Computed properties of Sr2MnCdO4 (P4/mmm)

Sr2MnCdO4 was modelled from Ba2MnHgO4 (P4/mmm; itself made from HgBa2CuO4 by substitution) by replacing Ba by Sr, then replacing Hg by Cd.

Structure relaxed by PBE in the program VASP. Relaxed separately: the machine-learned potential PET-OMat-S.

Computing times, on virtual CPUs of a shared server
Method | k-points | One run
PBE (VASP) | 6×6×3 | 3.1 min on 8 CPUs
PET-OMat-S | n/a | under 1 s on 1 CPU
One run is the wall time to compute the 16-atom cell from scratch, at fixed geometry with those k-points, plus any analysis of its bands, orbitals and charges, which differs between methods.

A machine-learned potential finds that this structure, once disturbed, distorts and gains at least 10 meV per atom. PBE often misses the gap of magnetic compounds like this one. The formation energy's elemental references include antiferromagnetic fcc Mn. The density of states is a broadened average over interpolated bands, and can be 20% or more from the value at the Fermi level itself. Bulk Sr2MnCdO4 was computed with one antiparallel order, which can lower its symmetry. At its relaxed geometry under PBE, the parallel order ends about 110 meV per magnetic atom higher, and no other order was tried.

The crystal is tetragonal (P4/mmm). Its 16-atom cell in extended XYZ format, in Å:
16
Lattice="0 -5.3192 0 -5.3192 0 0 0 0 -9.1121" pbc="T T T"
O 0 0 -2.55
O 0 0 -6.562
O -1.33 -3.989 -4.556
O -3.989 -3.989 -4.556
O -2.66 -2.66 -2.55
O -2.66 -2.66 -6.562
O -3.989 -1.33 -4.556
O -1.33 -1.33 -4.556
Mn 0 0 -4.556
Mn -2.66 -2.66 -4.556
Sr 0 -2.66 -2.703
Sr 0 -2.66 -6.409
Sr -2.66 0 -2.703
Sr -2.66 0 -6.409
Cd 0 0 0
Cd -2.66 -2.66 0

Property | PBE | PET-OMat-S
Formation energy (eV/atom) | −2.026 | n/a
Volume per atom (Å³) | 16.11 | 16.64
Bulk modulus (GPa) | n/a | 64
Density of states within 0.4 eV of E_F (states/eV per atom) | 0.12 | n/a

It has no band gap in PBE.

At 0 K, PET-OMat-S finds it unstable, with imaginary vibration at the zone centre (down to 42i cm⁻¹).